Relaxed structures: ZrMo2N3

In ZrMo2N3, one Mo atom in 12 was replaced by Ru or W. All runs used one cell of 36 atoms, in which the atoms and the lattice relaxed.

ZrMo2N3 (P63/mcm), relaxed in r2SCAN+D3(BJ):
{"group": "P6_3/mcm", "cell": {"a": 5.05, "c": 5.75}, "sites": [["Mo", "4d", "1/3", "2/3", 0], ["N", "6g", 0, 0.3427, 0.75], ["Zr", "2b", 0, 0, 0]]}

ZrMo2N3 (P63/mcm), relaxed in HSE12:
{"group": "P6_3/mcm", "cell": {"a": 5.026, "c": 5.724}, "sites": [["Mo", "4d", "1/3", "2/3", 0], ["N", "6g", 0, 0.3422, 0.75], ["Zr", "2b", 0, 0, 0]]}

Ru substituting for Mo in ZrMo2N3 (P63/mcm), 1 in 12, relaxed in r2SCAN:
{"group": "R32", "cell": {"a": 8.801, "c": 17.22}, "sites": [["Mo", "3b", 0, 0, 0.5], ["Mo", "6c", 0, 0, 0.1655], ["Mo", "6c", 0, 0, 0.3333], ["Mo", "9d", 0, 0.3472, 0], ["Mo", "9e", 0, 0.3384, 0.5], ["N", "18f", 0.1035, 0.2232, 0.0821], ["N", "18f", 0.1053, 0.219, 0.7499], ["N", "18f", 0.1071, 0.2189, 0.4169], ["Ru", "3a", 0, 0, 0], ["Zr", "9d", 0, 0.6756, 0], ["Zr", "9e", 0, 0.6666, 0.5]]}

Ru substituting for Mo in ZrMo2N3 (P63/mcm), 1 in 12, relaxed in PBEsol:
{"group": "R32", "cell": {"a": 8.726, "c": 17.14}, "sites": [["Mo", "3b", 0, 0, 0.5], ["Mo", "6c", 0, 0, 0.1658], ["Mo", "6c", 0, 0, 0.3332], ["Mo", "9d", 0, 0.3427, 0], ["Mo", "9e", 0, 0.3368, 0.5], ["N", "18f", 0.1028, 0.2218, 0.0827], ["N", "18f", 0.104, 0.2186, 0.7501], ["N", "18f", 0.1053, 0.2183, 0.4166], ["Ru", "3a", 0, 0, 0], ["Zr", "9d", 0, 0.6738, 0], ["Zr", "9e", 0, 0.6668, 0.5]]}

Ru substituting for Mo in ZrMo2N3 (P63/mcm), 1 in 12, relaxed in r2SCAN+D3(BJ):
{"group": "R32", "cell": {"a": 8.765, "c": 17.179}, "sites": [["Mo", "3b", 0, 0, 0.5], ["Mo", "6c", 0, 0, 0.1655], ["Mo", "6c", 0, 0, 0.3333], ["Mo", "9d", 0, 0.3467, 0], ["Mo", "9e", 0, 0.3381, 0.5], ["N", "18f", 0.1034, 0.2229, 0.0821], ["N", "18f", 0.1052, 0.2189, 0.7499], ["N", "18f", 0.107, 0.2188, 0.4169], ["Ru", "3a", 0, 0, 0], ["Zr", "9d", 0, 0.6754, 0], ["Zr", "9e", 0, 0.6665, 0.5]]}

Ru substituting for Mo in ZrMo2N3 (P63/mcm), 1 in 12, relaxed in HSE06:
{"group": "R32", "cell": {"a": 8.739, "c": 17.122}, "sites": [["Mo", "3b", 0, 0, 0.5], ["Mo", "6c", 0, 0, 0.1654], ["Mo", "6c", 0, 0, 0.3333], ["Mo", "9d", 0, 0.3484, 0], ["Mo", "9e", 0, 0.3386, 0.5], ["N", "18f", 0.103, 0.2234, 0.0817], ["N", "18f", 0.1053, 0.2188, 0.7499], ["N", "18f", 0.1071, 0.2184, 0.4169], ["Ru", "3a", 0, 0, 0], ["Zr", "9d", 0, 0.6767, 0], ["Zr", "9e", 0, 0.6665, 0.5]]}

Ru substituting for Mo in ZrMo2N3 (P63/mcm), 1 in 12, relaxed in HSE12:
{"group": "R32", "cell": {"a": 8.728, "c": 17.105}, "sites": [["Mo", "3b", 0, 0, 0.5], ["Mo", "6c", 0, 0, 0.1654], ["Mo", "6c", 0, 0, 0.3333], ["Mo", "9d", 0, 0.3498, 0], ["Mo", "9e", 0, 0.3387, 0.5], ["N", "18f", 0.103, 0.2239, 0.0815], ["N", "18f", 0.1056, 0.2189, 0.7497], ["N", "18f", 0.1075, 0.2183, 0.417], ["Ru", "3a", 0, 0, 0], ["Zr", "9d", 0, 0.6771, 0], ["Zr", "9e", 0, 0.6662, 0.5]]}

W substituting for Mo in ZrMo2N3 (P63/mcm), 1 in 12, relaxed in r2SCAN:
{"group": "R32", "cell": {"a": 8.779, "c": 17.307}, "sites": [["Mo", "3b", 0, 0, 0.5], ["Mo", "6c", 0, 0, 0.1674], ["Mo", "6c", 0, 0, 0.3335], ["Mo", "9d", 0, 0.3324, 0], ["Mo", "9e", 0, 0.3337, 0.5], ["N", "18f", 0.1046, 0.219, 0.4167], ["N", "18f", 0.1048, 0.2165, 0.0828], ["N", "18f", 0.105, 0.219, 0.7499], ["W", "3a", 0, 0, 0], ["Zr", "9d", 0, 0.6645, 0], ["Zr", "9e", 0, 0.6667, 0.5]]}

W substituting for Mo in ZrMo2N3 (P63/mcm), 1 in 12, relaxed in PBEsol:
{"group": "R32", "cell": {"a": 8.711, "c": 17.217}, "sites": [["Mo", "3b", 0, 0, 0.5], ["Mo", "6c", 0, 0, 0.1673], ["Mo", "6c", 0, 0, 0.3335], ["Mo", "9d", 0, 0.3328, 0], ["Mo", "9e", 0, 0.3337, 0.5], ["N", "18f", 0.1033, 0.2184, 0.4167], ["N", "18f", 0.1036, 0.2165, 0.083], ["N", "18f", 0.1037, 0.2184, 0.7499], ["W", "3a", 0, 0, 0], ["Zr", "9d", 0, 0.665, 0], ["Zr", "9e", 0, 0.6667, 0.5]]}

W substituting for Mo in ZrMo2N3 (P63/mcm), 1 in 12, relaxed in r2SCAN+D3(BJ):
{"group": "R32", "cell": {"a": 8.744, "c": 17.264}, "sites": [["Mo", "3b", 0, 0, 0.5], ["Mo", "6c", 0, 0, 0.1674], ["Mo", "6c", 0, 0, 0.3334], ["Mo", "9d", 0, 0.3325, 0], ["Mo", "9e", 0, 0.3336, 0.5], ["N", "18f", 0.1045, 0.219, 0.4168], ["N", "18f", 0.1048, 0.2166, 0.0828], ["N", "18f", 0.1049, 0.219, 0.7499], ["W", "3a", 0, 0, 0], ["Zr", "9d", 0, 0.6646, 0], ["Zr", "9e", 0, 0.6667, 0.5]]}

W substituting for Mo in ZrMo2N3 (P63/mcm), 1 in 12, relaxed in HSE06:
{"group": "R32", "cell": {"a": 8.717, "c": 17.206}, "sites": [["Mo", "3b", 0, 0, 0.5], ["Mo", "6c", 0, 0, 0.1674], ["Mo", "6c", 0, 0, 0.3333], ["Mo", "9d", 0, 0.3324, 0], ["Mo", "9e", 0, 0.3332, 0.5], ["N", "18f", 0.1046, 0.2189, 0.4168], ["N", "18f", 0.1047, 0.2188, 0.7498], ["N", "18f", 0.1049, 0.2164, 0.0828], ["W", "3a", 0, 0, 0], ["Zr", "9d", 0, 0.664, 0], ["Zr", "9e", 0, 0.6667, 0.5]]}
